Relaxed structures from a DFT study of interstitial Al in CdS (F-43m)

They can include metastable forms and reference structures, such as a clean host or a free molecule. Learned potentials proposed many of the starting structures, and made any amorphous part.

A periodic cell (AlCd27S27, charge +3), relaxed in r2SCAN:
55
Lattice="-8.8163 0 8.8163 0 8.8163 8.8163 -8.8163 8.8163 0" pbc="T T T"
Cd -0.125 0.172 0.127
Cd -2.86 2.915 0.053
Cd -5.885 5.887 0.265
Cd -2.801 0.168 2.798
Cd -0.062 2.899 2.864
Cd -5.871 2.977 2.963
Cd -8.785 5.891 2.959
Cd -2.961 5.887 2.963
Cd -5.872 8.79 2.958
S -4.4 4.409 4.409
S -7.334 7.341 4.411
S -10.26 10.303 4.436
Cd -5.863 0.272 5.882
Cd -8.768 2.977 5.875
Cd -2.962 2.971 5.877
Cd -11.464 5.894 5.871
Cd -5.867 5.883 5.875
Cd -0.262 5.885 5.873
Cd -8.785 8.796 5.872
Cd -2.95 8.793 5.87
Cd -5.867 11.476 5.861
S -7.327 4.411 7.349
S -4.395 7.341 7.337
S -10.244 7.386 7.392
S -13.173 10.31 7.391
S -7.374 10.257 7.377
S -10.3 13.183 7.377
Cd -5.857 2.978 8.793
Cd -8.764 5.896 8.792
Cd -2.947 5.888 8.781
Cd -11.724 8.844 8.841
Cd -5.854 8.806 8.776
Cd -8.825 11.742 8.827
S -10.271 4.451 10.281
S -13.18 7.378 10.305
S -7.357 7.398 10.255
S -16.119 10.304 10.301
S -10.271 10.289 10.287
S -4.426 10.315 10.259
S -13.165 13.193 10.258
S -7.381 13.184 10.313
S -10.274 16.147 10.281
Cd -5.846 5.901 11.476
Cd -8.817 8.848 11.732
Cd -11.723 11.75 11.738
S -10.297 7.384 13.176
S -13.171 10.249 13.175
S -7.366 10.31 13.188
S -10.242 13.187 13.188
S -15.99 13.37 13.368
S -13.359 16.005 13.382
Al -14.678 14.697 14.686
S -13.368 13.366 16.002
S -15.996 15.995 15.999
S -10.293 10.307 16.123

A periodic cell (AlCd27S27, charge +2, atomic moments summing to 0.5 μB), relaxed in r2SCAN:
55
Lattice="-8.8163 0 8.8163 0 8.8163 8.8163 -8.8163 8.8163 0" pbc="T T T"
Cd -2.843 0.059 2.852
Cd -8.724 5.902 2.9
Cd -2.941 5.886 2.948
Cd -5.876 8.758 2.909
Cd -5.854 2.975 2.955
S -4.403 4.43 4.413
S -7.35 7.367 4.432
S -10.27 10.304 4.403
Cd -8.723 2.91 5.879
Cd -2.945 2.978 5.864
Cd -5.869 5.903 5.878
Cd -11.277 5.997 5.944
Cd -14.701 8.822 5.895
Cd -8.821 8.831 5.865
Cd -2.896 8.758 5.885
Cd -5.987 11.31 5.981
S -13.194 10.268 7.299
S -10.251 13.222 7.303
S -7.338 4.428 7.35
S -4.415 7.364 7.361
S -10.232 7.499 7.514
S -7.505 10.234 7.52
Cd -5.869 2.91 8.734
Cd -2.886 5.902 8.736
Cd -8.823 0.039 8.832
Cd -11.693 2.907 8.806
Cd -14.713 5.929 8.813
Cd -8.802 5.857 8.815
Cd -5.85 8.829 8.826
Cd -11.804 8.953 8.936
Cd -8.931 11.835 8.942
S -7.498 7.5 10.244
S -13.212 13.232 10.159
S -10.278 4.404 10.286
S -13.203 7.318 10.267
S -16.118 10.29 10.284
S -4.391 10.304 10.28
S -7.291 13.222 10.265
S -10.267 16.141 10.282
S -10.418 10.434 10.429
Cd -5.931 5.997 11.29
Cd -8.806 2.902 11.694
Cd -8.927 8.952 11.811
Cd -11.912 11.931 11.921
S -10.256 7.316 13.213
S -13.23 10.18 13.243
S -7.288 10.266 13.206
S -10.149 13.231 13.224
S -15.967 13.281 13.296
S -13.26 15.977 13.278
Al -13.772 13.787 13.786
Cd -8.802 5.926 14.718
S -13.288 13.285 15.979
S -10.272 10.291 16.13
S -16.167 16.195 16.176

A periodic cell (AlCd27S27, charge +1), relaxed in r2SCAN:
55
Lattice="-8.8163 0 8.8163 0 8.8163 8.8163 -8.8163 8.8163 0" pbc="T T T"
Cd -2.845 0.13 2.749
Cd -8.643 5.968 2.749
S -4.412 4.391 4.346
S -7.291 7.424 4.346
S -10.225 10.304 4.357
Cd -11.537 6.103 5.507
Cd -5.814 0.084 5.78
Cd -2.926 2.946 5.807
Cd -8.759 3.016 5.775
Cd -5.874 5.89 5.794
Cd -8.826 8.797 5.849
S -7.334 4.456 7.298
S -10.342 7.284 7.308
S -4.4 7.354 7.286
S -13.182 10.304 7.308
S -10.242 13.199 7.282
Cd -6.245 11.106 8.019
S -8.104 9.483 8.158
Cd -8.736 0.11 8.718
Cd -5.823 3.017 8.731
Cd -14.6 5.946 8.663
Cd -2.855 5.927 8.716
Cd -8.882 5.852 8.78
Cd -11.76 8.789 8.769
Cd -5.938 8.304 9.02
Cd -9.146 11.718 8.985
S -4.48 10.302 10.055
S -7.276 13.172 10.062
S -16.098 10.372 10.229
S -13.155 13.283 10.195
S -10.197 16.229 10.157
S -10.315 4.362 10.289
S -13.246 7.357 10.288
S -7.455 7.036 10.539
S -10.504 10.209 10.474
Cd -11.748 5.903 11.737
Cd -14.651 8.943 11.727
Cd -17.554 11.791 11.741
Cd -5.867 11.764 11.687
Cd -8.855 8.781 11.767
Cd -11.79 11.887 11.788
Cd -14.546 14.601 11.83
S -10.111 13.303 13.027
S -13.165 16.328 13.033
S -7.34 10.297 13.132
S -10.325 7.33 13.289
S -13.304 10.528 13.321
S -15.951 13.112 13.373
Cd -11.774 8.923 14.685
Al -14.376 12.07 14.657
Cd -17.564 14.712 14.694
S -13.003 13.504 15.817
S -10.242 10.372 16.078
S -16.096 16.231 16.073
Cd -11.753 11.878 17.453

A periodic cell (AlCd27S27, charge +3), relaxed in r2SCAN:
55
Lattice="-8.8163 0 8.8163 0 8.8163 8.8163 -8.8163 8.8163 0" pbc="T T T"
Cd -8.91 6.004 2.992
Cd -11.655 8.749 2.968
Cd -5.886 2.948 3.166
S -4.357 4.443 4.383
S -7.307 7.363 4.369
S -10.259 10.316 4.36
Cd -5.848 0.022 5.829
Cd -2.953 2.927 5.837
Cd -5.883 5.859 5.837
Cd -11.674 5.962 5.759
Cd -8.868 8.771 5.766
S -7.174 10.446 7.121
S -4.37 7.329 7.238
S -10.294 13.253 7.235
S -7.337 4.398 7.289
S -10.268 7.348 7.325
S -13.213 10.276 7.291
Cd -5.868 2.939 8.736
Cd -2.942 5.876 8.743
Cd -11.509 2.886 8.772
Cd -8.779 5.863 8.75
Cd -14.782 6.151 8.821
Cd -5.816 8.611 8.775
Cd -11.76 8.845 8.755
Cd -9.04 11.839 8.805
Cd -5.846 11.796 8.867
S -16.152 10.281 10.201
S -13.218 13.216 10.201
S -10.28 16.165 10.194
S -10.244 4.419 10.26
S -7.341 7.313 10.262
S -13.191 7.374 10.271
S -10.304 10.273 10.27
S -4.391 10.281 10.254
S -7.348 13.237 10.27
Cd -11.73 5.889 11.708
Cd -8.822 8.8 11.698
Cd -14.712 8.864 11.693
Cd -17.576 11.736 11.689
Cd -11.778 11.807 11.695
Cd -14.645 14.66 11.693
S -10.271 7.335 13.17
S -7.381 10.23 13.197
S -10.28 13.207 13.179
S -13.231 16.154 13.169
S -13.342 10.412 13.261
S -16.011 13.078 13.268
Al -14.668 11.752 14.513
Cd -8.79 5.853 14.596
Cd -11.764 8.827 14.594
Cd -8.787 11.771 14.645
S -13.361 13.07 15.92
S -10.262 10.244 16.042
S -16.194 16.177 16.04
Cd -8.803 8.833 17.554

A periodic cell (AlCd64S64, charge +3), relaxed in r2SCAN:
129
Lattice="-11.755 0 11.755 0 11.755 11.755 -11.755 11.755 0" pbc="T T T"
Cd -5.746 5.775 0.13
Cd -0.216 0.248 0.215
Cd -8.824 8.832 0.281
Cd -2.938 0.016 2.938
Cd -5.88 2.979 2.919
Cd -8.82 5.887 2.994
Cd -11.76 8.835 2.993
Cd -5.873 8.833 2.992
Cd -8.819 11.773 2.992
S -4.405 4.425 4.405
S -7.35 7.363 4.419
S -10.287 10.3 4.421
S -13.227 13.247 4.405
Cd -5.661 0.248 5.662
Cd -0.133 5.772 5.742
Cd -8.816 3.012 5.875
Cd -2.92 2.979 5.88
Cd -11.752 5.901 5.879
Cd -5.875 5.898 5.875
Cd -14.637 8.835 5.87
Cd -8.819 8.832 5.897
Cd -2.992 8.834 5.872
Cd -11.757 11.78 5.875
Cd -5.886 11.764 5.885
Cd -8.814 14.656 5.868
S -7.346 4.436 7.347
S -10.288 7.357 7.343
S -4.418 7.363 7.35
S -13.21 10.3 7.345
S -7.346 10.299 7.346
S -10.283 13.23 7.348
S -16.147 13.257 7.381
S -13.211 16.193 7.384
Cd -8.816 0.281 8.815
Cd -11.756 3.011 8.815
Cd -5.876 3.011 8.816
Cd -14.636 5.888 8.811
Cd -8.816 5.914 8.816
Cd -2.995 5.887 8.82
Cd -17.349 8.831 8.807
Cd -11.735 8.833 8.813
Cd -5.897 8.833 8.818
Cd -0.282 8.832 8.823
Cd -14.64 11.773 8.813
Cd -8.816 11.754 8.815
Cd -2.992 11.773 8.818
Cd -11.763 14.656 8.816
Cd -5.868 14.656 8.813
Cd -8.815 17.35 8.815
S -10.284 4.436 10.285
S -13.212 7.363 10.282
S -7.343 7.357 10.288
S -16.119 10.338 10.322
S -10.284 10.299 10.284
S -4.421 10.3 10.287
S -13.226 13.237 10.299
S -7.347 13.23 10.283
S -19.066 13.28 10.321
S -10.328 16.127 10.329
S -16.16 16.171 10.304
S -13.273 19.075 10.329
Cd -8.812 8.833 11.734
Cd -11.745 11.765 11.745
Cd -14.712 2.98 11.75
Cd -8.815 3.01 11.756
Cd -11.756 5.899 11.756
Cd -5.879 5.9 11.752
Cd -14.639 8.834 11.758
Cd -2.994 8.835 11.76
Cd -17.614 11.793 11.773
Cd -5.875 11.781 11.755
Cd -14.695 14.703 11.765
Cd -8.815 14.656 11.762
Cd -11.781 17.625 11.78
S -13.226 4.425 13.226
S -16.164 7.399 13.222
S -10.28 7.364 13.213
S -13.223 10.316 13.223
S -7.343 10.301 13.21
S -16.155 13.239 13.231
S -10.298 13.238 13.227
S -4.404 13.248 13.226
S -22.006 13.256 13.24
S -19.082 16.171 13.225
S -13.232 16.162 13.232
S -7.384 16.194 13.21
S -16.157 19.101 13.229
S -13.226 22.025 13.226
S -19.065 10.337 13.268
S -10.329 19.075 13.273
Cd -8.811 5.886 14.635
Cd -11.759 8.833 14.638
Cd -5.871 8.835 14.636
Cd -8.812 11.773 14.64
Cd -11.751 2.979 14.712
Cd -14.694 5.898 14.692
Cd -14.693 11.776 14.693
Cd -17.62 14.703 14.692
Cd -11.766 14.704 14.693
Cd -14.693 17.631 14.692
S -10.322 10.338 16.119
S -7.381 13.257 16.147
S -19.057 19.075 16.112
S -13.223 7.4 16.163
S -16.162 10.315 16.162
S -19.087 13.237 16.159
S -13.23 13.24 16.154
S -22.001 16.193 16.175
S -16.152 16.162 16.153
S -10.304 16.172 16.16
S -13.229 19.101 16.157
S -16.161 22.025 16.16
Cd -8.808 8.83 17.349
Cd -11.773 11.793 17.612
Cd -14.691 14.704 17.619
Cd -17.604 17.626 17.604
S -13.267 10.339 19.064
S -16.159 13.237 19.086
S -10.321 13.281 19.065
S -19.056 16.128 19.056
S -13.225 16.172 19.082
S -16.112 19.075 19.057
S -21.892 19.248 19.25
S -19.261 21.879 19.261
Al -20.571 20.564 20.57
S -19.249 19.249 21.892
S -21.88 21.879 21.881
S -13.239 13.257 22.005
S -16.175 16.194 22.001

A periodic cell (AlCd64S64, charge +1), relaxed in r2SCAN:
129
Lattice="-11.755 0 11.755 0 11.755 11.755 -11.755 11.755 0" pbc="T T T"
Cd -2.923 0.021 2.926
Cd -0.007 2.933 2.933
Cd -5.861 2.969 2.932
Cd -2.959 5.862 2.933
Cd -11.731 8.838 2.933
Cd -8.834 11.736 2.937
Cd -5.975 8.713 3.016
S -4.428 4.436 4.433
S -7.49 7.206 4.442
S -10.265 10.268 4.433
S -13.222 13.231 4.418
S -5.211 9.447 5.309
Cd -5.851 0.036 5.861
Cd -2.935 2.967 5.87
Cd -5.98 5.82 5.924
Cd -8.862 8.736 5.922
Cd -14.667 8.851 5.861
Cd -11.732 11.767 5.871
Cd -6.278 11.685 6.116
Cd -3.003 8.301 6.167
S -13.201 10.303 7.349
S -10.263 13.243 7.335
S -13.208 16.187 7.335
S -7.406 4.337 7.43
S -10.345 7.304 7.425
S -16.153 13.254 7.35
S -7.626 10.196 7.609
S -4.526 7.022 7.65
Cd -8.792 0.034 8.828
Cd -11.764 2.948 8.831
Cd -14.664 5.919 8.824
Cd -17.588 8.873 8.796
Cd -2.954 11.741 8.797
Cd -14.654 11.802 8.787
Cd -11.702 14.748 8.773
Cd -8.852 5.85 8.875
Cd -11.787 8.824 8.85
Cd -5.942 8.762 8.858
Cd -17.642 14.655 8.856
Cd -8.974 11.811 8.986
Cd -14.642 17.438 9.015
S -4.424 10.272 10.243
S -7.264 13.244 10.198
S -13.178 13.278 10.245
S -10.226 16.225 10.226
S -13.219 19.177 10.199
S -16.115 10.344 10.283
S -10.318 4.382 10.351
S -7.403 7.298 10.379
S -13.26 7.396 10.367
S -10.373 10.266 10.404
S -19.065 13.182 10.376
S -16.2 16.051 10.427
Cd -8.675 14.776 11.63
Cd -11.681 17.771 11.631
Cd -17.562 5.938 11.717
Cd -2.934 8.838 11.725
Cd -20.521 8.881 11.718
Cd -5.861 11.768 11.724
Cd -0.012 11.752 11.742
Cd -2.945 14.687 11.741
Cd -11.773 5.898 11.79
Cd -8.841 8.802 11.823
Cd -14.698 8.927 11.821
Cd -17.536 11.748 11.835
Cd -11.725 11.886 11.765
Cd -20.563 14.684 11.791
Cd -14.581 14.701 11.79
Cd -17.657 17.615 11.823
S -10.141 13.314 13.12
S -13.151 16.309 13.117
S -13.245 4.397 13.229
S -7.33 10.306 13.202
S -22.053 13.2 13.229
S -4.411 13.229 13.219
S -7.277 16.209 13.178
S -16.151 19.124 13.201
S -10.25 19.167 13.18
S -13.224 22.039 13.218
S -16.145 7.413 13.259
S -10.354 7.378 13.302
S -19.043 10.288 13.266
S -13.264 10.545 13.333
S -19.078 16.099 13.3
S -15.911 13.157 13.367
Cd -11.496 14.966 14.461
Cd -8.841 17.61 14.592
Cd -8.811 5.89 14.697
Cd -11.805 8.91 14.748
Cd -5.847 8.854 14.672
Cd -8.77 11.814 14.65
Al -14.345 12.081 14.659
Cd -14.643 17.688 14.652
Cd -17.55 14.651 14.751
S -12.984 13.484 15.881
S -10.252 10.35 16.129
S -16.109 16.207 16.125
S -19.08 19.133 16.134
S -13.243 7.346 16.167
S -19.09 13.193 16.164
S -7.332 13.258 16.159
S -22.035 16.155 16.151
S -10.229 16.224 16.193
S -13.196 19.123 16.16
S -16.145 22.065 16.157
Cd -15.165 11.09 16.785
Cd -11.76 11.835 17.517
Cd -14.628 14.706 17.519
Cd -8.774 8.873 17.598
Cd -20.549 14.715 17.616
Cd -8.835 14.674 17.642
Cd -23.475 17.639 17.614
Cd -11.771 17.634 17.643
Cd -17.588 17.686 17.598
S -13.323 10.294 18.921
S -16.134 13.141 18.925
S -22.013 19.148 19.049
S -10.324 13.208 19.102
S -13.242 16.143 19.096
S -19.05 16.188 19.051
S -16.128 19.135 19.094
S -19.079 22.087 19.095
Cd -11.748 8.882 20.469
Cd -17.545 14.7 20.461
Cd -20.508 17.691 20.515
S -13.248 13.202 22.015
S -16.14 16.163 22.001
S -19.054 19.151 22.015
S -22.051 22.056 22.001

A periodic cell (AlCd64S64, charge +2, atomic moments summing to 0.5 μB), relaxed in r2SCAN:
129
Lattice="-11.755 0 11.755 0 11.755 11.755 -11.755 11.755 0" pbc="T T T"
Cd -0.029 0.031 0.029
Cd -2.933 2.932 0.009
Cd -5.81 5.808 0
Cd -8.857 8.857 0.024
Cd -2.93 0.007 2.931
Cd -5.874 2.947 2.934
Cd -0.007 2.93 2.934
Cd -2.941 5.871 2.94
Cd -11.74 8.831 2.937
Cd -8.832 11.74 2.942
Cd -8.811 5.884 2.955
Cd -5.884 8.809 2.955
S -4.41 4.405 4.41
S -7.347 7.343 4.414
S -10.287 10.282 4.419
S -13.227 13.223 4.415
Cd -5.78 0.031 5.78
Cd -0.004 5.801 5.805
Cd -14.592 8.821 5.829
Cd -8.824 14.595 5.84
Cd -2.935 2.945 5.875
Cd -8.81 2.955 5.885
Cd -11.731 5.871 5.877
Cd -5.879 5.88 5.879
Cd -8.815 8.814 5.884
Cd -2.953 8.808 5.885
Cd -5.874 11.73 5.879
Cd -11.756 11.753 5.876
S -7.345 4.41 7.345
S -10.283 7.342 7.347
S -4.413 7.342 7.348
S -7.347 10.279 7.349
S -13.218 10.29 7.36
S -16.176 13.202 7.352
S -10.297 13.211 7.363
S -13.199 16.179 7.351
Cd -11.741 2.935 8.829
Cd -5.885 2.956 8.811
Cd -14.601 5.828 8.827
Cd -8.814 5.883 8.815
Cd -2.955 5.884 8.812
Cd -11.738 8.811 8.814
Cd -5.884 8.813 8.816
Cd -8.815 11.735 8.817
Cd -2.943 11.744 8.832
Cd -14.644 11.793 8.809
Cd -11.805 14.635 8.808
Cd -5.841 14.604 8.829
Cd -8.851 0.02 8.852
Cd -17.145 8.926 8.891
Cd -0.024 8.857 8.856
Cd -8.938 17.153 8.923
S -10.282 4.409 10.284
S -13.213 7.349 10.296
S -7.345 7.341 10.284
S -10.285 10.278 10.288
S -4.417 10.282 10.287
S -19.103 13.216 10.265
S -13.24 13.228 10.326
S -7.36 13.211 10.299
S -16.156 16.153 10.27
S -13.219 19.101 10.266
S -16.073 10.43 10.445
S -10.45 16.059 10.451
Cd -8.829 2.934 11.742
Cd -5.877 5.871 11.733
Cd -8.812 8.81 11.739
Cd -2.935 8.83 11.739
Cd -11.751 5.865 11.753
Cd -14.64 8.794 11.799
Cd -11.75 11.742 11.752
Cd -5.873 11.753 11.755
Cd -8.806 14.636 11.805
Cd -14.714 14.71 11.777
Cd -17.694 11.857 11.861
Cd -11.863 17.692 11.865
S -13.225 4.408 13.229
S -16.183 7.341 13.202
S -10.293 7.348 13.216
S -19.107 10.263 13.225
S -13.239 10.311 13.242
S -7.357 10.289 13.218
S -22.036 13.224 13.23
S -10.324 13.229 13.242
S -4.413 13.223 13.228
S -19.084 16.132 13.193
S -7.35 16.181 13.199
S -16.133 19.077 13.189
S -10.266 19.102 13.222
S -13.227 22.035 13.228
S -16.178 13.279 13.288
S -13.288 16.172 13.289
Cd -8.826 5.826 14.603
Cd -11.796 8.794 14.642
Cd -5.826 8.82 14.592
Cd -8.806 11.792 14.643
Cd -14.713 11.769 14.714
Cd -11.776 14.709 14.715
Cd -17.631 14.76 14.766
Cd -14.766 17.626 14.768
S -19.1 19.098 16.039
S -10.442 10.431 16.076
S -19.085 13.187 16.144
S -13.188 19.078 16.136
S -16.147 21.989 16.149
S -13.201 7.34 16.183
S -16.159 10.262 16.161
S -7.349 13.202 16.176
S -13.289 13.28 16.18
S -21.995 16.143 16.155
S -10.268 16.153 16.157
S -16.287 16.279 16.288
Cd -8.888 8.925 17.145
Cd -14.767 14.761 17.633
Cd -11.861 11.857 17.694
Cd -17.786 17.776 17.786
S -13.225 10.264 19.108
S -16.145 13.192 19.09
S -10.264 13.216 19.104
S -19.119 16.045 19.118
S -13.192 16.133 19.085
S -16.039 19.099 19.102
S -21.862 19.156 19.17
S -19.159 21.853 19.162
Al -19.674 19.665 19.676
S -19.171 19.156 21.863
S -13.229 13.226 22.038
S -16.152 16.147 21.999
S -22.06 22.06 22.06

A periodic cell (AlCd64S64, charge +3), relaxed in r2SCAN:
129
Lattice="-11.755 0 11.755 0 11.755 11.755 -11.755 11.755 0" pbc="T T T"
Cd -5.916 5.911 0.026
Cd -8.836 8.833 0.011
Cd -2.973 2.976 0.06
Cd -11.76 11.765 0.056
Cd -2.962 5.838 2.933
Cd -5.975 8.749 2.863
Cd -8.878 11.752 2.931
Cd -2.953 0.014 2.959
Cd -0.017 2.942 2.951
Cd -5.895 2.955 2.952
Cd -8.835 5.901 2.964
Cd -11.771 8.832 2.952
S -4.419 4.412 4.42
S -7.346 7.368 4.446
S -10.298 10.29 4.42
S -13.231 13.231 4.412
Cd -5.878 0.006 5.877
Cd -2.943 2.938 5.877
Cd -8.787 2.96 5.891
Cd -11.762 5.93 5.897
Cd -5.893 5.852 5.887
Cd -2.874 8.598 5.891
Cd -14.71 8.835 5.881
Cd -8.864 8.82 5.891
Cd -11.772 11.769 5.879
Cd -6.132 11.849 5.916
Cd -8.858 14.721 5.877
Cd -11.743 17.605 5.878
S -13.225 10.284 7.341
S -16.174 13.234 7.34
S -10.284 13.225 7.343
S -13.234 16.172 7.343
S -7.348 4.413 7.378
S -4.429 7.343 7.364
S -10.294 7.357 7.382
S -7.366 10.271 7.373
Cd -11.75 2.964 8.849
Cd -8.823 5.885 8.833
Cd -11.774 8.839 8.826
Cd -5.9 8.801 8.843
Cd -20.537 11.774 8.839
Cd -14.7 11.76 8.772
Cd -8.867 11.759 8.844
Cd -17.623 14.69 8.821
Cd -11.753 14.707 8.799
Cd -14.704 17.598 8.836
Cd -8.826 17.646 8.824
Cd -14.707 5.944 8.858
Cd -11.658 20.482 8.935
Cd -6.003 14.826 8.954
Cd -2.951 11.764 9.13
S -10.285 4.418 10.303
S -7.356 7.342 10.303
S -13.232 7.389 10.332
S -4.459 10.248 10.349
S -16.164 10.294 10.258
S -10.32 10.293 10.327
S -19.074 13.227 10.322
S -13.232 13.221 10.256
S -7.367 13.209 10.305
S -16.161 16.136 10.322
S -10.295 16.168 10.287
S -13.255 19.101 10.297
Cd -14.745 8.844 11.747
Cd -17.616 11.722 11.74
Cd -11.772 11.809 11.741
Cd -14.65 14.683 11.738
Cd -8.818 2.944 11.759
Cd -11.762 5.885 11.761
Cd -5.88 5.878 11.759
Cd -8.822 8.822 11.76
Cd -5.901 11.774 11.809
Cd -8.824 14.717 11.766
Cd -11.751 17.646 11.758
Cd -14.691 20.564 11.808
S -13.22 4.42 13.233
S -16.154 7.362 13.245
S -10.309 7.368 13.223
S -19.109 10.318 13.235
S -7.355 10.275 13.23
S -22.047 13.249 13.231
S -10.289 13.214 13.238
S -4.425 13.236 13.246
S -19.08 16.14 13.224
S -13.246 16.171 13.231
S -7.369 16.182 13.248
S -16.183 19.102 13.229
S -10.297 19.114 13.239
S -13.239 22.052 13.243
S -13.36 10.426 13.321
S -16.021 13.086 13.322
Al -14.689 11.757 14.576
Cd -11.661 14.804 14.605
Cd -8.818 5.878 14.666
Cd -11.78 8.837 14.661
Cd -5.874 8.83 14.703
Cd -8.77 11.774 14.685
Cd -17.611 14.668 14.66
Cd -14.683 17.691 14.683
S -16.01 10.449 15.996
S -13.379 13.08 15.983
S -13.192 7.316 16.11
S -10.254 10.248 16.104
S -19.145 13.268 16.107
S -22.041 16.174 16.143
S -16.212 16.206 16.102
S -19.115 19.101 16.139
S -7.355 13.235 16.177
S -10.303 16.171 16.207
S -13.233 19.113 16.177
S -16.174 22.047 16.169
Cd -11.517 11.695 17.641
Cd -17.66 17.678 17.629
Cd -20.542 20.559 17.631
Cd -14.795 14.974 17.682
Cd -14.694 11.791 17.752
S -13.224 10.293 19.134
S -16.185 13.248 19.147
S -10.286 13.254 19.124
S -19.113 16.175 19.084
S -13.216 16.195 19.141
S -22.049 19.11 19.085
S -16.172 19.104 19.101
S -19.119 22.054 19.098
Cd -17.654 20.576 20.556
S -19.12 19.124 22.047
S -13.203 13.283 22.109
S -16.163 16.202 22.074
S -22.046 22.084 22.056

A periodic cell (AlCd27S27, charge +1), relaxed in r2SCAN:
55
Lattice="-8.8163 0 8.8163 0 8.8163 8.8163 -8.8163 8.8163 0" pbc="T T T"
Cd -0.041 0.067 0.037
Cd -8.709 5.924 2.872
Cd -5.906 8.727 2.892
Cd -11.747 8.816 2.933
Cd -5.872 2.964 2.955
Cd -2.953 5.879 2.954
S -4.427 4.426 4.43
S -10.289 10.296 4.404
S -7.375 7.37 4.453
Cd -8.717 2.891 5.893
Cd -2.956 2.965 5.875
Cd -5.897 5.906 5.899
Cd -11.292 5.969 5.9
Cd -2.894 8.729 5.902
Cd -8.857 8.83 5.889
Cd -6.001 11.27 5.993
S -13.209 10.24 7.298
S -10.242 13.214 7.297
S -7.365 4.431 7.369
S -4.446 7.369 7.377
S -10.278 7.478 7.524
S -7.546 10.228 7.558
Cd -5.896 2.887 8.717
Cd -2.868 5.922 8.709
Cd -8.831 5.862 8.842
Cd -5.88 8.825 8.86
Cd -11.808 8.969 8.973
Cd -8.989 11.819 8.991
S -13.216 13.234 10.027
S -7.293 13.215 10.247
S -10.297 4.381 10.3
S -13.224 7.29 10.256
S -7.505 7.472 10.293
S -16.135 10.296 10.301
S -4.397 10.296 10.291
S -10.29 16.154 10.294
S -10.51 10.487 10.518
Cd -5.887 5.949 11.299
Cd -8.966 8.965 11.808
Cd -17.595 11.764 11.761
Cd -12.048 12.049 12.049
S -10.253 7.291 13.226
S -7.293 10.241 13.213
S -10.03 13.245 13.224
S -13.278 10.05 13.275
S -15.985 13.241 13.308
S -13.25 15.993 13.262
Al -13.628 13.579 13.639
Cd -17.581 14.715 14.709
Cd -14.69 17.593 14.692
S -13.304 13.25 15.988
S -10.299 10.299 16.134
S -16.2 16.216 16.2
Cd -11.762 11.767 17.592
Cd -14.712 14.718 17.583

A periodic cell (AlCd27S27, charge +1), relaxed in r2SCAN:
55
Lattice="-8.8163 0 8.8163 0 8.8163 8.8163 -8.8163 8.8163 0" pbc="T T T"
Cd -2.961 0.021 2.949
Cd -5.896 3.037 2.914
Cd -8.765 5.906 2.929
Cd -8.829 11.736 2.971
S -10.319 10.284 4.45
S -4.59 4.587 4.568
S -7.235 7.16 4.628
Al -4.848 6.956 4.78
Cd -5.868 0.048 5.851
Cd -2.929 3.042 5.873
Cd -11.751 5.912 5.859
Cd -8.769 8.874 5.888
Cd -6.405 5.42 6.451
S -4.621 7.179 7.229
S -10.215 7.34 7.302
S -13.241 10.376 7.3
S -7.312 10.357 7.314
S -10.258 13.307 7.302
S -7.771 3.97 7.75
Cd -11.655 8.937 8.646
Cd -2.936 5.92 8.769
Cd -0.033 8.807 8.818
Cd -5.897 8.864 8.772
Cd -2.989 11.727 8.801
Cd -8.806 11.831 8.774
Cd -8.999 5.888 8.979
Cd -14.695 11.581 8.997
S -13.129 7.417 10.046
S -7.326 7.335 10.206
S -10.254 10.349 10.232
S -13.259 13.271 10.201
S -7.313 13.298 10.233
S -4.458 10.284 10.312
S -10.31 16.149 10.312
S -10.421 4.335 10.399
S -16.194 10.117 10.436
Cd -8.678 8.94 11.638
Cd -11.666 11.946 11.647
Cd -5.88 5.909 11.733
Cd -11.668 6.122 11.657
Cd -14.389 8.901 11.697
S -10.066 7.419 13.118
S -7.317 10.369 13.221
S -13.165 10.577 13.158
S -16.177 13.246 13.172
S -10.223 13.273 13.239
S -13.24 16.167 13.222
Cd -11.755 8.864 14.385
Cd -8.748 5.937 14.661
Cd -9.018 11.582 14.669
Cd -14.697 11.885 14.681
S -16.158 16.232 16.145
S -10.457 10.115 16.163
S -13.185 13.249 16.16
Cd -14.682 14.751 17.545

A periodic cell (AlCd27S27, charge +3), relaxed in HSE06:
55
Lattice="-8.8163 0 8.8163 0 8.8163 8.8163 -8.8163 8.8163 0" pbc="T T T"
Cd -0.14 0.185 0.143
Cd -2.844 2.896 0.07
Cd -5.883 5.887 0.26
Cd -2.785 0.18 2.784
Cd -0.078 2.881 2.848
Cd -5.87 2.978 2.963
Cd -8.782 5.892 2.96
Cd -2.96 5.886 2.963
Cd -5.872 8.792 2.96
S -4.402 4.412 4.41
S -7.332 7.341 4.411
S -10.261 10.301 4.439
Cd -5.864 0.267 5.88
Cd -8.77 2.979 5.874
Cd -2.959 2.974 5.876
Cd -11.47 5.893 5.871
Cd -5.867 5.886 5.874
Cd -0.255 5.886 5.875
Cd -8.781 8.797 5.871
Cd -2.949 8.795 5.87
Cd -5.868 11.484 5.863
S -7.326 4.413 7.344
S -4.396 7.343 7.335
S -10.243 7.381 7.381
S -13.179 10.311 7.382
S -7.365 10.258 7.371
S -10.299 13.193 7.374
Cd -5.86 2.979 8.79
Cd -8.767 5.893 8.787
Cd -2.948 5.891 8.782
Cd -11.729 8.838 8.834
Cd -5.856 8.803 8.778
Cd -8.819 11.748 8.822
S -10.271 4.456 10.281
S -13.187 7.373 10.307
S -7.358 7.388 10.256
S -16.116 10.303 10.299
S -10.271 10.288 10.284
S -4.429 10.312 10.261
S -13.17 13.197 10.257
S -7.372 13.193 10.31
S -10.273 16.144 10.281
Cd -5.847 5.899 11.482
Cd -8.815 8.844 11.737
Cd -11.726 11.751 11.742
S -10.296 7.378 13.184
S -13.179 10.252 13.185
S -7.361 10.312 13.194
S -10.243 13.196 13.193
S -15.996 13.364 13.363
S -13.355 16.006 13.378
Al -14.679 14.693 14.687
S -13.361 13.36 16.008
S -16 15.999 16.005
S -10.29 10.307 16.121
